Crystal record: K2Na3H5 (C2/m)

The starting structure is a calculated one from the Alexandria database (agm005596044).

The geometry is from r2SCAN (our DFT code, 500 eV cutoff) under symmetry constraints. Single-point runs followed with G0W0@r2SCAN (VASP). Values from PBEsol (our DFT code) and the machine-learned potential PET-MAD-S 1.6 follow a separate relaxation.

Computing times, on virtual CPUs of a shared AMD EPYC server
Method | k-points | One run
r2SCAN (our DFT code) | 7×7×7 | 72 s on 1 CPU
PBEsol (our DFT code) | 7×7×7 | 38 s on 1 CPU
r2SCAN+SOC (our DFT code) | 7×7×7 | 69 s on 2 CPUs
DD-RSH-CAM (our DFT code) | 4×4×4 | 93 s on 1 CPU
HSE06 (our DFT code) | 5×5×5 | 41 s on 2 CPUs
G0W0@r2SCAN (VASP) | 4×4×4 | not given
PET-MAD-S 1.6 | n/a | under 1 s on 1 CPU
One run is the wall time to compute the 10-atom cell from scratch, at fixed geometry with those k-points, plus any analysis of its bands, orbitals and charges, which differs between methods. One run of DD-RSH-CAM (our DFT code) leaves out the run for its permittivity. Semilocal runs correct the energies, forces and stresses of HSE06 (our DFT code) for a coarse k-mesh, and a single run's time leaves them out.

The G0W0@r2SCAN gap is rough, as its basis and k-mesh aren't fully converged.

The crystal is monoclinic, C2/m (No. 12), with a = 12.605 Å, b = 3.674 Å, c = 9.091 Å, β = 124.7°. Its sites are H 2d (0, 1/2, 1/2), 4i (0.1885, 0, 0.316), 4i (0.4141, 0, 0.087); Na 2a (0, 0, 0), 4i (0.6117, 0, 0.374); K 4i (0.1756, 0, 0.767). K has 7 H at 2.75 to 2.89 Å.

Property | r2SCAN | G0W0@r2SCAN | PBEsol | PET-MAD-S 1.6
Band gap (eV) | 3.74 | 5.77 | 3.08 | n/a
Formation energy (eV/atom) | −0.269 | n/a | −0.200 | −0.254
Volume per atom (Å³) | 17.31 | n/a | 17.04 | 17.09
Mean static permittivity | 8.2 | n/a | 8.9 | n/a
Bulk modulus (GPa) | n/a | n/a | 19 | 17
Harmonic-mean electron mass (m_e) | 0.575 | n/a | 0.550 | n/a
Harmonic-mean hole mass (m_e) | 2.21 | n/a | 2.02 | n/a
Mean electronic permittivity | 2.74 | n/a | 3.06 | n/a
Shear modulus (GPa) | n/a | n/a | 14 | 14

In r2SCAN the gap is indirect; the valence edge is mainly H s.

At 0 K, r2SCAN finds no imaginary vibration at the zone centre.